Crystal record: C18H10S4 (P-1)

C18H10S4 was modelled from C18H10O4 (P-1) by replacing O by S.

We optimised the atoms and lattice with plane-wave r2SCAN+D3(BJ), keeping the symmetry. For comparison we relaxed it with the hybrid HSE06+D3(BJ).

Computing times, on virtual CPUs of a shared AMD EPYC server
Method | k-points | One run
r2SCAN+D3(BJ) | 4×4×3 | 81 s on 1 CPU
HISS | 3×3×2 | 58 s on 2 CPUs
HSE06+D3(BJ) | 3×3×2 | 43 s on 2 CPUs
One run is the wall time to compute the 32-atom cell from scratch, at fixed geometry with those k-points, plus any analysis of its bands, orbitals and charges, which differs between methods. Semilocal runs correct the energies, forces and stresses of HISS and HSE06+D3(BJ) for a coarse k-mesh, and a single run's time leaves them out.

An atom moved by 1.0 Å as the cell relaxed, so its bonds may not be those that it was built with. The cell's proportions changed by 69% as it relaxed. The formation energy's elemental references include diamond-cubic C and the S8 molecule. HSE06+D3(BJ): In tests on layered crystals, this functional made a layer's own lattice about 1% too small, and put the layers about 3% too close. The HSE06+D3(BJ) k-mesh is coarse, which can put its gap about 0.1 eV off.

Triclinic, P-1 (No. 2), with a = 6.904 Å, b = 7.378 Å, c = 7.901 Å, α = 90.9°, β = 107.9°, γ = 98.1°
H 2i (0.100, 0.100, 0.444), 2i (0.205, 0.035, 0.768), 2i (0.433, 0.877, 0.045), 2i (0.173, 0.724, 0.169), 2i (0.011, 0.434, 0.687)
C 2i (0.367, 0.272, 0.276), 2i (0.405, 0.223, 0.459), 2i (0.258, 0.136, 0.530), 2i (0.317, 0.101, 0.709), 2i (0.522, 0.151, 0.815), 2i (0.330, 0.763, 0.254), 2i (0.611, 0.275, 0.567), 2i (0.260, 0.630, 0.527), 2i (0.059, 0.551, 0.454)
S 2i (0.596, 0.381, 0.249), 2i (0.147, 0.236, 0.112)

Band gap (eV): r2SCAN+D3(BJ) gives 0.96, HSE06+D3(BJ) gives 1.43
Formation energy (eV/atom): r2SCAN+D3(BJ) gives 0.015, HSE06+D3(BJ) gives 0.060
Volume per atom (Å³): r2SCAN+D3(BJ) gives 11.82, HSE06+D3(BJ) gives 11.83
Harmonic-mean electron mass (m_e): r2SCAN+D3(BJ) gives 0.776, HSE06+D3(BJ) gives 0.768

In r2SCAN+D3(BJ) the gap is indirect; the valence edge is mainly S p and C p; the conduction edge is mainly C p and S p. The machine-learned potential SevenNet-0+D3(BJ) has no result, as it relaxes the crystal to another structure.

At 0 K, r2SCAN+D3(BJ) finds no imaginary vibration at the zone centre.